Relaxed structures: Zn2SnAs3

Films of Zn2SnAs3 with (010) faces were cut to different thicknesses. Each has the bulk's composition, and bare surfaces. Indices refer to the conventional cell of the ordered crystal (Cc). On the cubic axes of the simpler crystal in which Zn and Sn aren't told apart, (010) is of the type {110}. The in-plane lattice was held at the bulk's, and all atoms relaxed.

The (010) surface of Zn2SnAs3 (Cc), 6.1 Å film, relaxed in r2SCAN:
12
Lattice="7.0511 -0.0009 0 -2.3435 6.6959 0 0 0 17.1106" pbc="T T F"
As 2.36 0.669 6.293
As 4.832 4.159 6.285
Sn 2.541 3.163 6.867
Zn -2.187 6.514 6.978
As 5.67 0.938 8.488
Zn 3.263 0.133 8.556
Zn 5.616 3.48 8.554
As 0.972 4.286 8.623
Zn 2.511 3.165 10.132
Sn -2.156 6.511 10.243
As 2.478 0.811 10.826
As 4.714 4.016 10.817

The (010) surface of Zn2SnAs3 (Cc), 6.1 Å film, relaxed in PBEsol:
12
Lattice="7.0248 -0.0005 0 -2.3343 6.6624 0 0 0 17.1106" pbc="T T F"
As 2.366 0.647 6.28
As 4.833 4.133 6.285
Sn 2.533 3.144 6.895
Zn -2.152 6.471 7.026
As 5.623 0.948 8.47
Zn 3.215 0.155 8.551
Zn 5.561 3.486 8.56
As 0.944 4.279 8.64
Zn 2.527 3.14 10.085
Sn -2.147 6.476 10.216
As 2.488 0.802 10.826
As 4.711 3.978 10.83

The (010) surface of Zn2SnAs3 (Cc), 12.2 Å film, relaxed in r2SCAN:
24
Lattice="7.0511 -0.0009 0 -2.3435 6.6959 0 0 0 23.2071" pbc="T T F"
As 2.479 0.677 6.165
As 4.737 4.27 6.486
Sn 2.552 3.07 7.005
Zn -1.979 6.647 7.005
Zn 5.779 3.312 8.45
Zn 1.089 6.67 8.35
As 5.74 0.831 8.476
As 1.002 4.233 8.715
As 2.354 0.867 10.419
Zn 2.295 3.337 10.602
As 4.662 4.004 10.579
Sn 4.611 6.624 10.59
Zn 5.821 3.336 12.605
As 1.136 4.004 12.628
Sn 1.085 6.624 12.617
As 5.88 0.867 12.788
As 4.527 4.232 14.492
As 2.215 0.831 14.731
Zn 2.254 3.312 14.757
Zn 4.614 6.67 14.857
Sn -0.973 3.07 16.202
Zn 1.546 6.647 16.203
As 1.211 4.27 16.721
As 6.005 0.676 17.042

The (010) surface of Zn2SnAs3 (Cc), 12.2 Å film, relaxed in PBEsol:
24
Lattice="7.0248 -0.0005 0 -2.3343 6.6624 0 0 0 23.2071" pbc="T T F"
As 2.478 0.681 6.176
As 4.732 4.268 6.506
Sn 2.559 3.062 7.077
Zn -1.948 6.632 7.068
Zn 1.071 6.633 8.344
As 5.697 0.825 8.5
Zn 5.75 3.286 8.455
As 0.972 4.221 8.761
As 2.347 0.861 10.403
Zn 2.294 3.314 10.602
As 4.65 3.957 10.584
Sn 4.589 6.579 10.604
Zn 5.807 3.313 12.605
As 1.138 3.957 12.623
Sn 1.077 6.58 12.603
As 5.859 0.861 12.804
As 4.484 4.221 14.446
As 2.184 0.825 14.707
Zn 2.238 3.287 14.753
Zn 4.584 6.633 14.863
Sn -0.954 3.062 16.13
Zn 1.564 6.632 16.139
As 1.22 4.269 16.701
As 5.991 0.681 17.031

The (010) surface of Zn2SnAs3 (Cc), 18.3 Å film, relaxed in r2SCAN:
36
Lattice="7.0511 -0.0009 0 -2.3435 6.6959 0 0 0 29.3036" pbc="T T F"
As 4.836 4.086 6.229
As 2.308 0.691 6.339
Sn 2.598 3.14 6.986
Zn -2.163 6.371 6.99
Zn 3.465 0.005 8.37
Zn 5.77 3.364 8.385
As 5.784 0.886 8.466
As 1.011 4.26 8.689
As 2.401 0.901 10.475
As 4.688 4.023 10.55
Zn 2.322 3.381 10.56
Sn 4.654 6.633 10.555
Zn 5.871 3.363 12.557
As 1.177 4.017 12.627
Sn 1.152 6.627 12.656
As 5.935 0.901 12.76
As 4.654 4.189 14.516
Zn 2.39 3.274 14.609
Zn -2.308 6.622 14.694
As 2.3 0.842 14.787
As 1.238 4.249 16.544
Sn 5.849 3.279 16.648
Zn 3.517 0.016 16.747
As 5.874 0.669 16.677
Zn 7.019 0.032 18.744
Sn 2.3 3.286 18.748
As 2.334 0.676 18.754
As 4.755 4.248 18.829
As 5.708 0.912 20.614
As 1.086 4.234 20.838
Zn 3.416 0.017 20.918
Zn 5.819 3.353 20.933
Zn 2.534 3.023 22.314
Sn -2.099 6.488 22.318
As 4.662 4.039 22.965
As 2.483 0.739 23.074

The (010) surface of Zn2SnAs3 (Cc), 18.3 Å film, relaxed in PBEsol:
36
Lattice="7.0248 -0.0005 0 -2.3343 6.6624 0 0 0 29.3036" pbc="T T F"
As 2.314 0.685 6.35
As 4.821 4.085 6.267
Sn 2.594 3.122 7.066
Zn -2.13 6.357 7.066
Zn 3.445 0.016 8.386
Zn 5.741 3.359 8.403
As 5.742 0.897 8.503
As 0.985 4.257 8.745
As 2.396 0.899 10.484
Zn 2.319 3.363 10.573
As 4.674 3.986 10.566
Sn 4.632 6.598 10.582
Zn -1.171 3.343 12.564
As 1.175 3.972 12.635
Sn 1.145 6.584 12.664
As 5.914 0.9 12.792
As 4.628 4.157 14.504
Zn 2.386 3.239 14.608
Zn -2.294 6.571 14.695
As 2.283 0.826 14.8
As 1.234 4.231 16.511
Sn 5.825 3.253 16.639
Zn 3.508 0.012 16.739
As 5.854 0.641 16.669
Zn 6.998 0.031 18.73
As 2.328 0.655 18.737
Sn 2.286 3.267 18.722
As 4.741 4.23 18.819
As 5.665 0.926 20.559
As 1.063 4.228 20.801
Zn 3.396 0.028 20.9
Zn 5.791 3.347 20.917
Zn 2.55 3.025 22.237
Sn -2.085 6.453 22.238
As 2.476 0.754 23.037
As 4.659 4.016 22.954
